Relaxed structures: BaCaV2O6

In BaCaV2O6, every Ca atom was replaced by Sr or Pb. Each began in the structure of BaCaV2O6, and the atoms and the lattice relaxed within its symmetry.

BaSrV2O6 (P-6m2), spin-polarized, unstable to distortion according to a learned potential, relaxed in PBE (Quantum ESPRESSO):
{"group": "P-6m2", "cell": {"a": 5.734, "c": 4.734}, "sites": [["Ba", "1d", "1/3", "2/3", 0.5], ["O", "3j", 0.1545, 0.309, 0], ["O", "3k", 0.3103, 0.1552, 0.5], ["Sr", "1e", "2/3", "1/3", 0], ["V", "2g", 0, 0, 0.2502]]}

BaPbV2O6 (P-6m2), held on the lattice of BaCaV2O6, relaxed in PBE (Quantum ESPRESSO):
{"group": "P-6m2", "cell": {"a": 5.665, "c": 4.706}, "sites": [["Ba", "1d", "1/3", "2/3", 0.5], ["O", "3j", 0.1551, 0.3101, 0], ["O", "3k", 0.3176, 0.1588, 0.5], ["Pb", "1e", "2/3", "1/3", 0], ["V", "2g", 0, 0, 0.2607]]}
